Relaxed structures: Li3AlGa2O6

In Li3AlGa2O6, one Li atom in 12 (site 2 of 2) was replaced by Ni, Zn or Pb. All runs used one cell of 48 atoms, in which the atoms and the lattice relaxed.

Ni substituting for Li (site 2 of 2) in Li3AlGa2O6 (C2/m), 1 in 12, spin-polarized, relaxed in r2SCAN (VASP):
{"group": "C2/m", "cell": {"a": 12.962, "b": 8.603, "c": 9.73, "beta": 129.89}, "sites": [["Al", "4i", 0.1209, 0, 0.3756], ["Al", "4i", 0.1248, 0.5, 0.8766], ["Ga", "8j", 0.1256, 0.1666, 0.8769], ["Ga", "8j", 0.1271, 0.3338, 0.3752], ["Li", "2a", 0, 0, 0], ["Li", "4g", 0, 0.3346, 0], ["Li", "4h", 0, 0.1697, 0.5], ["Li", "4i", 0.2464, 0, 0.7486], ["Li", "8j", 0.2488, 0.3372, 0.7466], ["Ni", "2d", 0, 0.5, 0.5], ["O", "4i", 0.0523, 0.5, 0.1917], ["O", "4i", 0.0539, 0, 0.6932], ["O", "4i", 0.199, 0, 0.0589], ["O", "4i", 0.209, 0.5, 0.5582], ["O", "8j", 0.0585, 0.1618, 0.1993], ["O", "8j", 0.0601, 0.3395, 0.7016], ["O", "8j", 0.1869, 0.1645, 0.5511], ["O", "8j", 0.19, 0.3386, 0.0506]]}

Ni substituting for Li (site 2 of 2) in Li3AlGa2O6 (C2/m), 1 in 12, spin-polarized, relaxed in PBEsol (VASP):
{"group": "C2/m", "cell": {"a": 13.008, "b": 8.612, "c": 9.745, "beta": 129.97}, "sites": [["Al", "4i", 0.1207, 0, 0.3757], ["Al", "4i", 0.1246, 0.5, 0.8759], ["Ga", "8j", 0.1258, 0.1665, 0.8771], ["Ga", "8j", 0.1271, 0.3339, 0.3755], ["Li", "2a", 0, 0, 0], ["Li", "4g", 0, 0.3334, 0], ["Li", "4h", 0, 0.1701, 0.5], ["Li", "4i", 0.247, 0, 0.7489], ["Li", "8j", 0.247, 0.3373, 0.7449], ["Ni", "2d", 0, 0.5, 0.5], ["O", "4i", 0.0522, 0.5, 0.1916], ["O", "4i", 0.0541, 0, 0.6928], ["O", "4i", 0.1991, 0, 0.0595], ["O", "4i", 0.2092, 0.5, 0.5589], ["O", "8j", 0.0579, 0.1621, 0.1987], ["O", "8j", 0.0595, 0.3402, 0.6995], ["O", "8j", 0.1872, 0.1646, 0.5517], ["O", "8j", 0.1901, 0.3384, 0.0507]]}

Zn substituting for Li (site 2 of 2) in Li3AlGa2O6 (C2/m), 1 in 12, relaxed in r2SCAN (VASP):
{"group": "C2/m", "cell": {"a": 12.775, "b": 8.697, "c": 9.785, "beta": 129.21}, "sites": [["Al", "4i", 0.1238, 0, 0.3743], ["Al", "4i", 0.1256, 0.5, 0.8796], ["Ga", "8j", 0.1253, 0.1658, 0.877], ["Ga", "8j", 0.1265, 0.332, 0.372], ["Li", "2a", 0, 0, 0], ["Li", "4g", 0, 0.3377, 0], ["Li", "4h", 0, 0.1604, 0.5], ["Li", "4i", 0.247, 0, 0.7485], ["Li", "8j", 0.2465, 0.1679, 0.2459], ["O", "4i", 0.0539, 0, 0.6942], ["O", "4i", 0.0539, 0.5, 0.1929], ["O", "4i", 0.1962, 0.5, 0.5545], ["O", "4i", 0.1972, 0, 0.0567], ["O", "8j", 0.0629, 0.3398, 0.7037], ["O", "8j", 0.0635, 0.1601, 0.2018], ["O", "8j", 0.1859, 0.1613, 0.5468], ["O", "8j", 0.187, 0.3391, 0.0487], ["Zn", "2d", 0, 0.5, 0.5]]}

Zn substituting for Li (site 2 of 2) in Li3AlGa2O6 (C2/m), 1 in 12, relaxed in PBEsol (VASP):
{"group": "C2/m", "cell": {"a": 12.802, "b": 8.707, "c": 9.82, "beta": 129.3}, "sites": [["Al", "4i", 0.1238, 0.5, 0.8741], ["Al", "4i", 0.1252, 0, 0.3791], ["Ga", "8j", 0.1255, 0.3344, 0.3766], ["Ga", "8j", 0.1265, 0.168, 0.8723], ["Li", "2d", 0, 0.5, 0.5], ["Li", "4g", 0, 0.3394, 0], ["Li", "4h", 0, 0.1648, 0.5], ["Li", "4i", 0.2483, 0.5, 0.2487], ["Li", "8j", 0.2463, 0.3325, 0.7453], ["O", "4i", 0.0542, 0.5, 0.194], ["O", "4i", 0.0546, 0, 0.6934], ["O", "4i", 0.1956, 0, 0.0547], ["O", "4i", 0.1971, 0.5, 0.5567], ["O", "8j", 0.0627, 0.1601, 0.2028], ["O", "8j", 0.0633, 0.3397, 0.7015], ["O", "8j", 0.1859, 0.3387, 0.0467], ["O", "8j", 0.1867, 0.1614, 0.5485], ["Zn", "2a", 0, 0, 0]]}

Pb substituting for Li (site 2 of 2) in Li3AlGa2O6 (C2/m), 1 in 12, relaxed in r2SCAN (VASP):
{"group": "C2/m", "cell": {"a": 12.95, "b": 8.769, "c": 10.109, "beta": 129.23}, "sites": [["Al", "4i", 0.2326, 0.5, 0.108], ["Al", "4i", 0.2465, 0.5, 0.6253], ["Ga", "8j", 0.2342, 0.3303, 0.3642], ["Ga", "8j", 0.2442, 0.1647, 0.1192], ["Li", "2a", 0, 0, 0], ["Li", "4g", 0, 0.341, 0], ["Li", "4h", 0, 0.3514, 0.5], ["Li", "4i", 0.0058, 0.5, 0.7529], ["Li", "8j", 0.0085, 0.1757, 0.7692], ["O", "4i", 0.1295, 0.5, 0.1878], ["O", "4i", 0.1442, 0.5, 0.699], ["O", "4i", 0.1453, 0, 0.9473], ["O", "4i", 0.1654, 0, 0.4635], ["O", "8j", 0.1342, 0.339, 0.9444], ["O", "8j", 0.137, 0.1568, 0.2034], ["O", "8j", 0.1379, 0.3333, 0.4594], ["O", "8j", 0.1661, 0.163, 0.732], ["Pb", "2c", 0, 0, 0.5]]}

Pb substituting for Li (site 2 of 2) in Li3AlGa2O6 (C2/m), 1 in 12, relaxed in PBEsol (VASP):
{"group": "C2/m", "cell": {"a": 12.998, "b": 8.782, "c": 10.136, "beta": 129.57}, "sites": [["Al", "4i", 0.2339, 0.5, 0.609], ["Al", "4i", 0.2466, 0.5, 0.1257], ["Ga", "8j", 0.2351, 0.3303, 0.8649], ["Ga", "8j", 0.2445, 0.1646, 0.6191], ["Li", "2c", 0, 0, 0.5], ["Li", "4g", 0, 0.351, 0], ["Li", "4h", 0, 0.3391, 0.5], ["Li", "4i", 0.0052, 0.5, 0.2518], ["Li", "8j", 0.0059, 0.1761, 0.2668], ["O", "4i", 0.1313, 0.5, 0.6887], ["O", "4i", 0.1435, 0.5, 0.1984], ["O", "4i", 0.1447, 0, 0.4459], ["O", "4i", 0.1622, 0, 0.9597], ["O", "8j", 0.1343, 0.3389, 0.4448], ["O", "8j", 0.1371, 0.1573, 0.7026], ["O", "8j", 0.1376, 0.3337, 0.9582], ["O", "8j", 0.1629, 0.1644, 0.2288], ["Pb", "2a", 0, 0, 0]]}
